Relaxed structures: PbGeS3

Sheets with different numbers of (100) layers were taken from layered PbGeS3, stacked as in the bulk. Indices refer to the conventional cell of the ordered crystal (P21/c). Each sheet stands free in vacuum, and its atoms and in-plane lattice relaxed.

PbGeS3 (P21/c), relaxed in rev-vdW-DF2 (Quantum ESPRESSO):
{"group": "P2_1/c", "cell": {"a": 7.235, "b": 10.346, "c": 6.89, "beta": 105.22}, "sites": [["Ge", "4e", 0.1802, 0.2042, 0.5078], ["Pb", "4e", 0.3584, 0.582, 0.722], ["S", "4e", 0.0159, 0.7143, 0.312], ["S", "4e", 0.2682, 0.0031, 0.5903], ["S", "4e", 0.4444, 0.1788, 0.0839]]}

A sheet of PbGeS3 (P21/c), 1 layer, relaxed in rev-vdW-DF2 (Quantum ESPRESSO):
20
Lattice="10.3282 0 0 0 6.8687 0 0 0 20.2078" pbc="T T F"
S 7.417 2.071 6.457
S 8.076 5.506 6.457
Ge 7.335 0.273 7.821
Ge 8.157 3.708 7.821
S 10.261 3.334 8.462
S 5.231 6.769 8.462
Pb 4.388 2.617 9.182
Pb 0.776 6.052 9.182
S 8.495 0.251 9.709
S 6.997 3.686 9.709
S 1.833 1.641 10.499
S 3.331 5.076 10.499
Pb 9.553 2.709 11.026
Pb 5.94 6.144 11.026
S 5.097 1.993 11.746
S 0.067 5.427 11.746
Ge 2.993 1.619 12.387
Ge 2.171 5.053 12.387
S 2.253 3.256 13.751
S 2.911 6.69 13.751

A sheet of PbGeS3 (P21/c), 2 layers, relaxed in rev-vdW-DF2 (Quantum ESPRESSO):
40
Lattice="10.3521 0 0 0 6.8785 0 0 0 27.1841" pbc="T T F"
S 7.435 2.051 6.46
S 8.093 5.49 6.46
Ge 7.337 0.247 7.819
Ge 8.191 3.686 7.819
S 10.291 3.317 8.457
S 5.237 6.757 8.457
Pb 4.409 2.58 9.148
Pb 0.767 6.019 9.148
S 8.506 0.226 9.708
S 7.023 3.665 9.708
S 1.838 1.614 10.487
S 3.338 5.054 10.487
Pb 9.513 2.697 11.057
Pb 6.015 6.136 11.057
S 5.127 1.982 11.72
S 0.049 5.422 11.72
Ge 3.038 1.586 12.332
Ge 2.138 5.025 12.332
S 8.126 0.586 13.475
S 7.402 4.025 13.475
S 2.226 3.205 13.709
S 2.95 6.644 13.709
Ge 7.314 2.205 14.852
Ge 8.214 5.644 14.852
S 5.225 1.808 15.465
S 10.303 5.247 15.465
Pb 0.839 1.093 16.127
Pb 4.337 4.533 16.127
S 8.514 2.176 16.697
S 7.014 5.615 16.697
S 3.33 0.125 17.476
S 1.847 3.564 17.476
Pb 5.943 1.21 18.037
Pb 9.585 4.649 18.037
S 0.061 0.473 18.727
S 5.115 3.912 18.727
Ge 2.161 0.104 19.365
Ge 3.015 3.543 19.365
S 2.917 1.74 20.724
S 2.259 5.179 20.724
